Relaxed structures from a DFT study of Na on Nb's site in LiNbO3 (R3c)

They can include metastable forms and reference structures, such as a clean host or a free molecule. Learned potentials proposed many of the starting structures, and made any amorphous part.

A periodic cell (Li16NaNb15O48, charge -4), relaxed in r2SCAN:
80
Lattice="-5.1376 -8.8986 0 -10.2753 0 0 -5.1376 -2.9662 -9.2559" pbc="T T T"
Li -5.141 -2.968 -9.005
Nb -17.981 -10.364 -8.552
Nb -12.861 -10.385 -8.552
Nb -15.397 -5.944 -8.55
Nb -10.273 -5.93 -8.523
O -9.354 -10.444 -7.784
O -14.648 -4.476 -7.786
O -6.826 -2.873 -7.788
O -14.553 -10.544 -7.676
O -17.267 -8.82 -7.675
O -12.166 -8.813 -7.68
O -14.423 -7.334 -7.67
O -9.318 -7.319 -7.653
O -11.958 -6.075 -7.656
O -6.837 -6.131 -7.685
O -9.555 -4.406 -7.654
O -11.826 -2.852 -7.678
Li -15.414 -8.904 -6.957
Li -10.324 -9.048 -6.889
Li -7.55 -4.424 -6.898
Li -12.945 -4.341 -6.89
Na -5.135 -2.969 -6.269
Nb -12.825 -7.399 -6.226
Nb -7.731 -7.405 -6.227
Nb -10.278 -2.991 -6.226
O -16.091 -10.326 -5.341
O -11.06 -10.083 -5.313
O -13.839 -8.772 -5.341
O -8.661 -8.799 -5.344
O -16.316 -7.597 -5.334
O -11.18 -7.494 -5.34
O -13.567 -5.899 -5.346
O -8.475 -5.931 -5.349
O -6.291 -4.535 -5.316
O -11.173 -4.377 -5.346
O -13.473 -3.179 -5.314
O -8.606 -3.098 -5.34
Li -12.821 -10.374 -4.647
Li -5.157 -5.909 -4.644
Li -12.853 -1.508 -4.646
Li -10.273 -5.936 -4.525
Nb -10.335 -9.017 -3.982
Nb -7.572 -4.438 -3.991
Nb -12.916 -4.333 -3.988
Nb -15.413 -8.896 -3.923
O -9.604 -7.359 -3.086
O -11.849 -5.794 -3.085
O -9.369 -4.643 -3.09
O -6.814 -9.068 -3.035
O -11.973 -9.04 -2.957
O -14.719 -7.365 -3.033
O -6.734 -5.84 -2.956
O -4.288 -4.614 -3.037
O -12.12 -2.912 -2.956
O -6.987 -2.878 -3.03
O -9.297 -1.365 -3.03
O -4.141 -1.413 -3.034
Li -7.796 -7.399 -2.296
Li -12.79 -7.342 -2.295
Li -10.238 -3.055 -2.297
Li -5.136 -2.97 -2.294
Nb -10.278 -5.935 -1.751
Nb -5.149 -5.939 -1.601
Nb -7.709 -1.471 -1.601
Nb -2.561 -1.484 -1.6
O -8.441 -8.842 -0.769
O -11.291 -7.278 -0.775
O -13.714 -6.073 -0.769
O -8.603 -6.144 -0.775
O -10.926 -4.381 -0.774
O -8.678 -2.886 -0.772
O -13.549 -8.861 -0.705
O -6.103 -7.305 -0.714
O -5.824 -4.389 -0.705
O -3.564 -2.85 -0.705
O -6.032 -1.659 -0.698
O -11.18 -1.635 -0.707
Li -10.308 -8.833 -0.01
Li -12.771 -4.455 -0.015
Li -7.746 -4.508 -0.016

A periodic cell (Li16NaNb15O48, charge -2), relaxed in r2SCAN:
80
Lattice="-5.1376 -8.8986 0 -10.2753 0 0 -5.1376 -2.9662 -9.2559" pbc="T T T"
Li -12.834 -7.452 -9.218
Li -17.946 -7.435 -9.233
Li -15.351 -2.942 -9.176
Nb -18.005 -10.346 -8.614
Nb -15.371 -5.916 -8.561
Nb -10.258 -5.914 -8.573
Nb -12.831 -10.406 -8.501
O -9.378 -10.484 -7.846
O -14.492 -4.521 -7.828
O -14.571 -10.507 -7.651
O -17.295 -8.816 -7.697
O -14.4 -7.346 -7.667
O -9.276 -7.3 -7.691
O -6.878 -2.895 -7.694
O -11.851 -2.832 -7.744
O -12.117 -8.848 -7.615
O -11.916 -6.137 -7.644
O -6.789 -6.1 -7.641
O -9.625 -4.395 -7.63
Li -10.212 -8.911 -7.098
Li -12.761 -4.468 -7.054
Li -15.446 -8.873 -6.948
Li -7.669 -4.443 -6.887
Na -5.146 -3.178 -6.496
Nb -7.708 -7.378 -6.266
Nb -10.328 -2.89 -6.289
Nb -12.871 -7.408 -6.239
O -16.117 -10.26 -5.359
O -8.696 -8.777 -5.386
O -8.562 -5.956 -5.368
O -13.546 -5.843 -5.38
O -11.521 -4.159 -5.422
O -13.83 -8.789 -5.336
O -11.193 -7.698 -5.335
O -16.327 -7.587 -5.331
O -6.347 -4.576 -5.319
O -8.726 -3.165 -5.329
O -3.708 -2.663 -4.982
O -5.057 -2.008 -4.781
Li -5.154 -5.902 -4.651
Li -7.619 -10.208 -4.555
Li -10.345 -5.93 -4.562
Li -7.917 -1.565 -4.48
Nb -7.633 -4.536 -4.022
Nb -15.405 -8.857 -3.902
Nb -10.188 -8.924 -3.942
Nb -12.894 -4.382 -3.906
O -11.921 -9.242 -3.185
O -11.944 -5.771 -3.083
O -9.487 -4.719 -3.118
O -4.334 -4.608 -3.089
O -7.105 -2.951 -3.069
O -9.303 -1.373 -3.057
O -6.769 -9.061 -2.991
O -9.582 -7.389 -3.034
O -14.7 -7.336 -3.043
Li -5.15 -2.835 -2.962
O -6.776 -5.88 -2.946
O -12.144 -2.915 -2.942
O -4.043 -1.184 -2.77
Li -10.242 -3.023 -2.355
Li -12.806 -7.414 -2.305
Li -7.735 -7.437 -2.222
Nb -10.228 -5.869 -1.642
Nb -5.174 -5.905 -1.608
Nb -7.696 -1.539 -1.626
Nb -2.541 -1.477 -1.511
O -11.291 -7.284 -0.857
O -13.499 -8.85 -0.826
O -13.729 -6.06 -0.796
O -8.666 -2.938 -0.797
O -8.378 -8.801 -0.678
O -6.114 -7.281 -0.682
O -8.608 -6.091 -0.712
O -10.973 -4.381 -0.738
O -5.836 -4.403 -0.68
O -6.032 -1.661 -0.715
O -11.086 -1.617 -0.685
O -3.481 -2.85 -0.617
Li -10.314 -8.833 -0.085

A periodic cell (Li16NaNb15O48), relaxed in r2SCAN:
80
Lattice="-5.1376 -8.8986 0 -10.2753 0 0 -5.1376 -2.9662 -9.2559" pbc="T T T"
Li -10.234 -11.815 -9.111
Nb -17.992 -10.361 -8.602
Nb -10.271 -5.894 -8.582
Nb -12.844 -10.406 -8.535
Nb -15.392 -5.885 -8.526
O -9.373 -10.486 -7.833
O -6.868 -2.915 -7.767
O -14.58 -10.558 -7.7
O -17.31 -8.829 -7.674
O -14.44 -7.346 -7.656
O -9.271 -7.28 -7.74
O -11.954 -6.158 -7.708
O -14.571 -4.482 -7.742
O -11.867 -2.86 -7.723
O -12.126 -8.91 -7.556
O -6.821 -6.098 -7.625
O -9.612 -4.409 -7.635
Li -10.197 -8.88 -7.265
Li -15.474 -8.928 -6.984
Li -12.783 -4.472 -7.048
Li -7.652 -4.417 -6.881
Na -5.188 -2.997 -6.399
Nb -12.953 -7.39 -6.3
Nb -7.725 -7.373 -6.298
Nb -10.315 -2.909 -6.297
O -8.843 -8.821 -5.457
O -16.093 -10.257 -5.401
O -11.204 -7.498 -5.353
O -13.555 -5.84 -5.385
O -11.477 -4.204 -5.405
O -13.833 -8.767 -5.327
O -16.378 -7.602 -5.326
O -8.534 -5.966 -5.347
O -6.333 -4.492 -5.31
O -8.721 -3.163 -5.323
O -3.555 -2.794 -4.961
Li -17.872 -10.142 -4.729
Li -10.325 -5.679 -4.653
Li -5.17 -5.876 -4.646
Li -7.941 -1.548 -4.482
O -4.657 -2.292 -4.185
Nb -10.285 -8.592 -4.053
Nb -7.616 -4.512 -3.993
Nb -15.422 -8.869 -3.925
Nb -12.829 -4.474 -3.863
O -11.887 -9.202 -3.228
O -6.845 -9.126 -3.071
O -11.861 -5.865 -3.076
O -9.473 -4.715 -3.085
O -4.267 -4.673 -3.062
O -9.31 -1.359 -3.057
O -4.164 -1.344 -3.136
O -14.72 -7.368 -3.041
O -9.514 -7.379 -2.972
O -6.745 -5.877 -2.971
O -7.086 -2.927 -3.046
O -12.126 -2.973 -2.916
Li -10.201 -3.031 -2.379
Li -12.81 -7.426 -2.27
Li -5.227 -3.085 -2.278
Li -7.674 -7.441 -2.22
Nb -5.155 -5.954 -1.611
Nb -10.237 -5.819 -1.587
Nb -7.71 -1.517 -1.641
Nb -2.474 -1.504 -1.569
O -8.429 -8.858 -0.825
O -13.495 -8.834 -0.829
O -11.27 -7.265 -0.825
O -13.724 -6.078 -0.786
O -5.815 -4.389 -0.754
O -8.701 -2.873 -0.761
O -6.023 -1.666 -0.76
O -6.142 -7.311 -0.709
O -8.593 -6.072 -0.698
O -10.991 -4.346 -0.711
O -3.563 -2.83 -0.747
O -11.132 -1.599 -0.654
Li -10.31 -8.828 -0.092
Li -7.674 -4.441 -0.061
Li -2.581 -4.453 -0.019

A periodic cell (Li16NaNb15O48, charge +2), relaxed in r2SCAN:
80
Lattice="-5.1376 -8.8986 0 -10.2753 0 0 -5.1376 -2.9662 -9.2559" pbc="T T T"
Li -5.196 -2.94 -9.063
Nb -18.071 -10.484 -8.596
Nb -15.334 -5.902 -8.586
Nb -10.281 -5.898 -8.552
Nb -12.857 -10.396 -8.542
O -6.793 -6.185 -7.775
O -6.866 -2.918 -7.802
O -14.576 -10.589 -7.683
O -9.391 -10.472 -7.73
O -17.211 -8.896 -7.699
O -14.414 -7.356 -7.677
O -11.956 -6.14 -7.685
O -14.604 -4.478 -7.748
O -11.896 -2.861 -7.666
O -12.153 -8.893 -7.575
O -9.258 -7.231 -7.631
O -9.624 -4.392 -7.625
Li -10.25 -8.839 -7.224
Li -7.71 -4.488 -7.159
Li -15.358 -8.977 -6.959
Li -12.81 -4.477 -7
Nb -7.557 -7.574 -6.475
Nb -12.966 -7.379 -6.296
Na -5.305 -3.117 -6.343
Nb -10.28 -2.922 -6.245
O -7.946 -5.685 -5.5
O -6.674 -4.89 -5.467
O -16.078 -10.27 -5.371
O -8.752 -8.713 -5.408
O -16.302 -7.633 -5.359
O -11.172 -7.522 -5.378
O -13.577 -5.825 -5.389
O -11.454 -4.22 -5.372
O -13.818 -8.756 -5.313
O -8.682 -3.125 -5.267
O -3.565 -2.785 -5.019
Li -17.855 -10.165 -4.683
Li -5.183 -5.994 -4.575
Li -10.476 -5.72 -4.575
Li -7.921 -1.481 -4.498
O -4.659 -2.255 -4.259
Nb -10.273 -8.575 -4.04
Nb -15.419 -8.877 -3.902
Nb -12.864 -4.457 -3.869
Nb -7.76 -4.417 -3.768
O -11.877 -9.135 -3.179
O -4.187 -1.354 -3.161
O -6.846 -9.112 -3.072
O -9.509 -7.267 -3.054
O -11.876 -5.847 -3.07
O -9.504 -4.663 -3.117
O -4.318 -4.656 -3.088
O -6.985 -2.859 -3.071
O -14.756 -7.334 -3.036
O -9.277 -1.352 -3.044
O -6.795 -5.79 -2.93
O -12.175 -2.952 -2.932
Li -12.845 -7.412 -2.317
Li -10.278 -2.986 -2.336
Li -7.67 -7.428 -2.228
Li -5.16 -3.048 -2.227
Nb -5.131 -5.939 -1.578
Nb -7.687 -1.476 -1.629
Nb -2.489 -1.482 -1.57
Nb -10.301 -5.911 -1.543
O -13.544 -8.82 -0.793
O -8.449 -8.833 -0.847
O -11.279 -7.321 -0.791
O -10.976 -4.354 -0.782
O -8.661 -2.884 -0.803
O -6.147 -7.287 -0.714
O -13.717 -6.068 -0.739
O -8.622 -6.075 -0.713
O -5.798 -4.374 -0.716
O -3.582 -2.805 -0.737
O -11.129 -1.613 -0.693
O -6.036 -1.641 -0.726
Li -12.827 -4.392 -0.139
Li -10.283 -8.857 -0.017
Li -7.658 -4.476 -0.018

A periodic cell (Li16NaNb15O48, charge +2, atomic moments summing to 1.7 μB), relaxed in r2SCAN:
80
Lattice="-5.1376 -8.8986 0 -10.2753 0 0 -5.1376 -2.9662 -9.2559" pbc="T T T"
Li -15.433 -11.829 -9.226
Li -12.785 -7.409 -9.248
Li -5.213 -2.977 -9.176
Nb -18.102 -10.486 -8.575
Nb -15.348 -5.933 -8.616
Nb -12.869 -10.392 -8.53
Nb -10.271 -5.899 -8.542
O -6.926 -2.976 -7.883
O -6.777 -6.194 -7.751
O -14.57 -4.489 -7.848
O -14.578 -10.567 -7.652
O -9.415 -10.487 -7.693
O -17.225 -8.9 -7.688
O -14.388 -7.342 -7.683
O -11.942 -6.156 -7.67
O -9.258 -7.225 -7.6
O -9.649 -4.377 -7.622
O -11.912 -2.845 -7.631
O -12.14 -8.906 -7.546
Li -7.764 -4.535 -7.175
Li -10.25 -8.831 -7.097
Li -12.813 -4.507 -7.035
Li -15.345 -8.936 -6.942
Na -5.431 -3.307 -6.515
Nb -7.569 -7.596 -6.441
Nb -12.901 -7.402 -6.268
Nb -10.289 -2.908 -6.219
O -7.964 -5.695 -5.482
O -6.702 -4.901 -5.46
O -8.748 -8.734 -5.369
O -16.294 -7.623 -5.355
O -13.557 -5.805 -5.392
O -16.118 -10.287 -5.325
O -13.837 -8.754 -5.325
O -11.17 -7.61 -5.339
O -11.406 -4.261 -5.345
O -8.675 -3.108 -5.261
O -13.837 -2.796 -5.311
O -4.63 -2.459 -4.723
Li -5.177 -5.985 -4.578
Li -10.394 -5.794 -4.587
Li -7.593 -10.183 -4.475
Li -7.907 -1.454 -4.498
Nb -15.408 -8.853 -3.894
Nb -10.207 -8.633 -3.89
Nb -12.811 -4.555 -3.863
Nb -7.765 -4.382 -3.761
O -11.902 -9.095 -3.137
O -9.509 -4.626 -3.095
O -4.307 -4.611 -3.132
O -12.28 -2.9 -3.066
O -6.932 -2.817 -3.108
O -6.81 -9.052 -3.031
O -14.74 -7.305 -3.035
O -9.491 -7.194 -3.041
O -11.865 -5.89 -3.031
O -9.272 -1.341 -3.046
O -4.165 -1.226 -3.006
O -6.792 -5.75 -2.92
Li -12.854 -7.447 -2.278
Li -10.345 -2.934 -2.349
Li -5.095 -2.939 -2.27
Li -7.641 -7.39 -2.219
Nb -5.129 -5.908 -1.579
Nb -7.684 -1.479 -1.629
Nb -2.572 -1.436 -1.577
Nb -10.271 -5.919 -1.51
O -13.543 -8.815 -0.785
O -8.457 -8.775 -0.817
O -11.263 -7.311 -0.754
O -11.007 -4.356 -0.802
O -8.649 -2.91 -0.845
O -11.156 -1.66 -0.77
O -6.137 -7.251 -0.711
O -13.719 -6.062 -0.725
O -8.598 -6.046 -0.678
O -5.792 -4.349 -0.716
O -3.575 -2.804 -0.711
O -6.05 -1.629 -0.699
Li -12.831 -4.393 -0.101

A periodic cell (Li16NaNb15O48, charge +4), relaxed in r2SCAN:
80
Lattice="-5.1376 -8.8986 0 -10.2753 0 0 -5.1376 -2.9662 -9.2559" pbc="T T T"
Li -12.773 -7.45 -9.166
Li -10.105 -3.055 -9.198
Li -5.223 -3.068 -9.129
Nb -17.749 -10.49 -8.788
Nb -15.31 -5.912 -8.6
Nb -12.81 -10.422 -8.451
Nb -10.268 -5.92 -8.546
O -14.596 -4.437 -7.804
O -17.223 -8.942 -7.668
O -14.397 -7.317 -7.652
O -6.768 -6.131 -7.732
O -6.726 -2.887 -7.661
O -14.532 -10.632 -7.613
O -9.447 -10.305 -7.56
O -12.193 -8.839 -7.584
O -9.208 -7.22 -7.63
O -11.92 -6.17 -7.649
O -9.65 -4.373 -7.621
O -11.993 -2.835 -7.555
Li -7.744 -4.476 -7.216
Li -10.417 -8.533 -6.954
Li -12.797 -4.543 -7.04
Li -15.276 -8.976 -6.903
Nb -7.466 -7.548 -6.465
O -9.366 -10.529 -6.241
Nb -12.912 -7.382 -6.217
Nb -10.281 -2.965 -6.168
Na -5.329 -3.658 -6.047
O -10.567 -10.294 -5.657
O -16.209 -7.63 -5.371
O -13.596 -5.751 -5.392
O -8.083 -5.775 -5.411
O -6.853 -5.026 -5.389
O -16.1 -10.313 -5.316
O -13.808 -8.773 -5.305
O -8.624 -8.58 -5.303
O -11.191 -7.599 -5.321
O -11.406 -4.31 -5.322
O -8.683 -3.169 -5.189
Li -10.344 -5.914 -4.632
Li -7.604 -10.217 -4.465
Li -15.404 -6.064 -4.487
Li -7.856 -1.48 -4.526
Nb -15.402 -8.897 -3.889
Nb -10.215 -8.788 -3.87
Nb -12.796 -4.612 -3.823
Nb -7.773 -4.384 -3.676
O -4.321 -4.617 -3.166
O -11.913 -9.128 -3.088
O -12.255 -2.929 -3.122
O -6.908 -2.85 -3.071
O -4.113 -1.345 -3.129
O -6.8 -9.081 -3.027
O -14.756 -7.324 -3.018
O -9.524 -7.31 -3.007
O -9.545 -4.654 -3.035
O -9.242 -1.359 -3.029
O -11.895 -5.95 -2.935
O -6.801 -5.782 -2.875
Li -12.907 -7.531 -2.456
Li -10.357 -2.902 -2.363
Li -5.044 -2.961 -2.329
Li -7.659 -7.459 -2.219
Nb -7.68 -1.499 -1.599
Nb -2.565 -1.482 -1.615
Nb -10.18 -5.881 -1.543
Nb -5.138 -5.946 -1.544
O -8.646 -2.942 -0.825
O -11.151 -1.733 -0.788
O -13.561 -8.837 -0.717
O -8.337 -8.836 -0.718
O -11.141 -7.436 -0.707
O -8.579 -6.095 -0.655
O -11.006 -4.458 -0.708
O -5.784 -4.383 -0.698
O -3.588 -2.819 -0.743
O -6.044 -1.625 -0.681
O -6.091 -7.288 -0.638
O -13.73 -6.132 -0.642
Li -2.6 -4.392 -0.094

A periodic cell (Li16NaNb15O48, charge -3, atomic moments summing to 0.8 μB), relaxed in r2SCAN:
80
Lattice="-5.1376 -8.8986 0 -10.2753 0 0 -5.1376 -2.9662 -9.2559" pbc="T T T"
Li -17.948 -7.417 -9.231
Li -5.134 -2.94 -9.007
Nb -17.97 -10.36 -8.561
Nb -12.874 -10.398 -8.569
Nb -15.406 -5.916 -8.528
Nb -10.276 -5.927 -8.517
O -9.345 -10.448 -7.789
O -14.637 -4.467 -7.755
O -6.821 -2.868 -7.784
O -14.557 -10.552 -7.678
O -17.274 -8.817 -7.667
O -12.18 -8.814 -7.721
O -14.436 -7.338 -7.655
O -9.305 -7.318 -7.652
O -6.829 -6.121 -7.656
O -9.553 -4.406 -7.655
O -11.823 -2.85 -7.678
O -11.943 -6.097 -7.634
Li -10.297 -9 -6.961
Li -15.44 -8.926 -6.953
Li -7.567 -4.412 -6.891
Li -12.922 -4.325 -6.883
Nb -12.885 -7.44 -6.264
Na -5.14 -2.935 -6.273
Nb -7.735 -7.416 -6.219
Nb -10.276 -2.988 -6.228
O -11.149 -9.962 -5.401
O -11.19 -7.664 -5.352
O -11.182 -4.384 -5.356
O -16.098 -10.332 -5.339
O -13.867 -8.793 -5.348
O -8.67 -8.812 -5.329
O -16.322 -7.598 -5.323
O -13.53 -5.935 -5.338
O -8.474 -5.937 -5.333
O -6.283 -4.515 -5.312
O -13.491 -3.194 -5.304
O -8.608 -3.106 -5.339
Li -12.844 -1.511 -4.675
Li -12.888 -10.369 -4.605
Li -5.15 -5.908 -4.635
Li -10.27 -5.909 -4.517
Nb -7.573 -4.435 -3.984
Nb -12.901 -4.347 -3.976
Nb -15.431 -8.894 -3.914
Nb -10.262 -8.914 -3.862
O -9.555 -7.358 -3.075
O -11.807 -5.822 -3.101
O -9.379 -4.649 -3.072
O -6.984 -2.855 -3.05
O -4.173 -1.439 -3.057
O -6.831 -9.08 -3.034
O -14.72 -7.374 -3.032
O -6.725 -5.828 -2.957
O -4.274 -4.633 -3.041
O -12.116 -2.915 -2.95
O -9.287 -1.356 -3.028
O -11.931 -9.039 -2.948
Li -7.743 -7.382 -2.262
Li -12.786 -7.344 -2.303
Li -10.222 -3.025 -2.32
Li -5.145 -2.996 -2.266
Nb -10.303 -5.855 -1.697
Nb -5.138 -5.938 -1.599
Nb -7.713 -1.486 -1.591
Nb -2.543 -1.504 -1.592
O -8.444 -8.851 -0.788
O -11.274 -7.27 -0.783
O -13.705 -6.076 -0.77
O -8.62 -6.135 -0.782
O -8.69 -2.891 -0.759
O -13.537 -8.863 -0.711
O -6.111 -7.306 -0.727
O -10.97 -4.359 -0.748
O -5.811 -4.384 -0.713
O -3.56 -2.849 -0.704
O -6.036 -1.669 -0.69
O -11.173 -1.629 -0.684
Li -10.313 -8.84 -0.006
Li -7.723 -4.516 -0.045

A periodic cell (Li16NaNb15O48, charge -1, atomic moments summing to 0.9 μB), relaxed in r2SCAN:
80
Lattice="-5.1376 -8.8986 0 -10.2753 0 0 -5.1376 -2.9662 -9.2559" pbc="T T T"
Li -20.499 -11.833 -9.19
Li -17.976 -7.419 -9.246
Nb -18.002 -10.348 -8.604
Nb -10.265 -5.901 -8.577
Nb -12.862 -10.398 -8.528
Nb -15.382 -5.911 -8.545
O -9.382 -10.468 -7.838
O -14.539 -4.492 -7.81
O -6.909 -2.918 -7.763
O -14.588 -10.53 -7.672
O -17.305 -8.821 -7.682
O -14.412 -7.333 -7.666
O -9.276 -7.287 -7.706
O -11.93 -6.153 -7.671
O -11.874 -2.842 -7.714
O -12.128 -8.879 -7.595
O -6.806 -6.109 -7.626
O -9.621 -4.395 -7.639
Li -10.213 -8.874 -7.144
Li -15.452 -8.886 -6.966
Li -12.783 -4.479 -7.049
Li -7.681 -4.441 -6.897
Na -5.217 -3.083 -6.538
Nb -12.876 -7.417 -6.252
Nb -7.724 -7.385 -6.276
Nb -10.324 -2.9 -6.282
O -16.125 -10.273 -5.366
O -8.772 -8.819 -5.397
O -8.54 -5.961 -5.355
O -13.54 -5.847 -5.379
O -11.462 -4.219 -5.402
O -13.856 -8.779 -5.344
O -11.195 -7.661 -5.338
O -16.357 -7.592 -5.328
O -6.352 -4.522 -5.327
O -8.714 -3.143 -5.328
O -3.592 -2.829 -5.085
Li -5.157 -5.88 -4.662
Li -7.611 -10.222 -4.596
Li -10.331 -5.819 -4.609
O -4.786 -2.389 -4.552
Li -7.927 -1.526 -4.479
Nb -7.624 -4.503 -4.005
Nb -15.418 -8.854 -3.915
Nb -10.176 -8.782 -3.913
Nb -12.839 -4.467 -3.883
O -11.907 -9.21 -3.204
O -11.881 -5.844 -3.073
O -9.482 -4.7 -3.096
O -4.281 -4.647 -3.082
O -7.076 -2.92 -3.065
O -9.311 -1.355 -3.054
O -6.813 -9.077 -3.035
O -14.713 -7.347 -3.043
O -9.539 -7.34 -3.01
O -6.752 -5.86 -2.966
O -12.187 -2.915 -2.976
O -4.131 -1.203 -2.841
Li -5.158 -2.951 -2.542
Li -10.242 -2.998 -2.363
Li -12.798 -7.435 -2.286
Li -7.686 -7.415 -2.215
Nb -5.162 -5.922 -1.609
Nb -10.235 -5.821 -1.605
Nb -7.704 -1.52 -1.638
Nb -2.535 -1.466 -1.545
O -13.494 -8.829 -0.829
O -8.405 -8.791 -0.752
O -11.27 -7.262 -0.828
O -13.722 -6.063 -0.789
O -8.686 -2.9 -0.787
O -6.13 -7.284 -0.704
O -8.6 -6.064 -0.707
O -5.816 -4.377 -0.733
O -10.999 -4.347 -0.736
O -3.518 -2.834 -0.674
O -6.037 -1.657 -0.725
O -11.123 -1.62 -0.693
Li -10.324 -8.825 -0.072
Li -7.682 -4.451 0

A periodic cell (Li16NaNb15O48, charge +1, atomic moments summing to 0.9 μB), relaxed in r2SCAN:
80
Lattice="-5.1376 -8.8986 0 -10.2753 0 0 -5.1376 -2.9662 -9.2559" pbc="T T T"
Li -15.431 -11.82 -9.234
Li -12.804 -7.44 -9.239
Li -5.206 -2.967 -9.159
Nb -18.087 -10.477 -8.593
Nb -15.329 -5.934 -8.609
Nb -12.867 -10.385 -8.53
Nb -10.278 -5.9 -8.549
O -6.775 -6.191 -7.768
O -14.564 -4.489 -7.829
O -6.891 -2.935 -7.83
O -14.575 -10.565 -7.65
O -9.405 -10.453 -7.729
O -17.21 -8.89 -7.703
O -14.382 -7.347 -7.689
O -11.936 -6.14 -7.658
O -12.139 -8.875 -7.596
O -9.256 -7.223 -7.598
O -9.635 -4.375 -7.631
O -11.906 -2.845 -7.647
Li -7.729 -4.51 -7.169
Li -10.258 -8.825 -7.083
Li -12.818 -4.49 -6.998
Li -15.334 -8.934 -6.944
Nb -7.558 -7.592 -6.456
Na -5.328 -3.213 -6.497
Nb -12.892 -7.408 -6.253
Nb -10.292 -2.912 -6.228
O -7.941 -5.683 -5.499
O -6.679 -4.883 -5.465
O -8.709 -8.72 -5.371
O -11.175 -7.661 -5.361
O -16.286 -7.625 -5.361
O -13.562 -5.832 -5.39
O -11.424 -4.247 -5.364
O -16.119 -10.29 -5.332
O -13.844 -8.77 -5.333
O -8.674 -3.106 -5.269
O -3.597 -2.83 -5.139
Li -5.165 -5.984 -4.59
Li -10.485 -5.85 -4.556
O -4.781 -2.384 -4.626
Li -7.624 -10.232 -4.549
Li -7.901 -1.456 -4.495
Nb -15.416 -8.863 -3.894
Nb -10.181 -8.742 -3.911
Nb -12.861 -4.463 -3.885
Nb -7.765 -4.395 -3.775
O -11.901 -9.141 -3.157
O -9.532 -7.245 -3.079
O -11.89 -5.84 -3.06
O -9.506 -4.649 -3.121
O -4.318 -4.642 -3.103
O -6.984 -2.845 -3.07
O -6.813 -9.057 -3.029
O -14.746 -7.318 -3.036
O -12.237 -2.903 -2.996
O -9.279 -1.346 -3.044
O -6.795 -5.766 -2.928
O -4.131 -1.178 -2.887
Li -5.086 -2.92 -2.448
Li -12.841 -7.428 -2.335
Li -10.326 -2.949 -2.328
Li -7.677 -7.39 -2.223
Nb -10.295 -5.925 -1.558
Nb -5.134 -5.91 -1.577
Nb -7.687 -1.476 -1.622
Nb -2.556 -1.432 -1.547
O -13.551 -8.809 -0.791
O -8.43 -8.771 -0.765
O -11.274 -7.321 -0.784
O -10.983 -4.364 -0.805
O -8.648 -2.911 -0.835
O -6.14 -7.263 -0.716
O -13.717 -6.054 -0.734
O -8.622 -6.069 -0.716
O -5.801 -4.362 -0.701
O -3.558 -2.805 -0.691
O -11.129 -1.648 -0.743
O -6.052 -1.626 -0.693
Li -12.811 -4.39 -0.12

A periodic cell (Li16NaNb15O48, charge +3, atomic moments summing to 0.9 μB), relaxed in r2SCAN:
80
Lattice="-5.1376 -8.8986 0 -10.2753 0 0 -5.1376 -2.9662 -9.2559" pbc="T T T"
Li -12.778 -7.454 -9.164
Li -10.115 -3.051 -9.206
Li -5.207 -3.07 -9.116
Nb -17.737 -10.454 -8.772
Nb -15.331 -5.921 -8.596
Nb -10.266 -5.927 -8.539
Nb -12.799 -10.438 -8.443
O -14.604 -4.441 -7.824
O -17.207 -8.909 -7.682
O -14.399 -7.315 -7.656
O -11.929 -6.162 -7.66
O -6.772 -6.133 -7.733
O -6.749 -2.904 -7.664
O -14.539 -10.626 -7.616
O -9.406 -10.285 -7.556
O -12.191 -8.835 -7.582
O -9.222 -7.226 -7.622
O -9.653 -4.371 -7.621
O -11.998 -2.833 -7.564
Li -7.745 -4.489 -7.156
Li -12.811 -4.542 -7.062
Li -15.292 -8.958 -6.918
Li -10.4 -8.598 -6.929
Nb -7.507 -7.555 -6.418
O -9.361 -10.692 -6.26
Nb -12.901 -7.393 -6.228
Nb -10.278 -2.955 -6.17
Na -5.347 -3.676 -6.076
O -10.518 -10.325 -5.617
O -16.216 -7.634 -5.364
O -13.597 -5.751 -5.401
O -8.073 -5.767 -5.398
O -6.82 -4.993 -5.378
O -16.115 -10.307 -5.318
O -13.815 -8.77 -5.306
O -8.631 -8.553 -5.283
O -11.194 -7.588 -5.32
O -11.41 -4.305 -5.334
O -8.689 -3.149 -5.193
Li -10.341 -5.902 -4.63
Li -7.621 -10.2 -4.475
Li -15.43 -6.053 -4.502
Li -7.842 -1.477 -4.519
Nb -15.403 -8.895 -3.888
Nb -10.204 -8.783 -3.888
Nb -12.797 -4.615 -3.83
Nb -7.759 -4.407 -3.686
O -4.326 -4.617 -3.169
O -11.909 -9.134 -3.101
O -9.534 -4.659 -3.056
O -12.259 -2.929 -3.129
O -6.92 -2.858 -3.073
O -4.108 -1.332 -3.108
O -6.803 -9.074 -3.031
O -14.758 -7.32 -3.022
O -9.535 -7.302 -3.008
O -9.246 -1.356 -3.028
O -11.906 -5.945 -2.942
O -6.805 -5.794 -2.851
Li -12.903 -7.534 -2.446
Li -10.352 -2.915 -2.357
Li -5.055 -2.957 -2.33
Li -7.669 -7.458 -2.21
Nb -10.171 -5.875 -1.562
Nb -7.682 -1.497 -1.596
Nb -2.567 -1.477 -1.612
Nb -5.14 -5.952 -1.538
O -8.641 -2.933 -0.83
O -11.151 -1.727 -0.798
O -13.533 -8.819 -0.722
O -8.344 -8.829 -0.728
O -11.139 -7.422 -0.716
O -8.585 -6.088 -0.658
O -10.996 -4.438 -0.741
O -5.784 -4.38 -0.7
O -3.587 -2.825 -0.741
O -6.035 -1.63 -0.689
O -6.087 -7.292 -0.626
O -13.728 -6.122 -0.644
Li -2.576 -4.386 -0.065
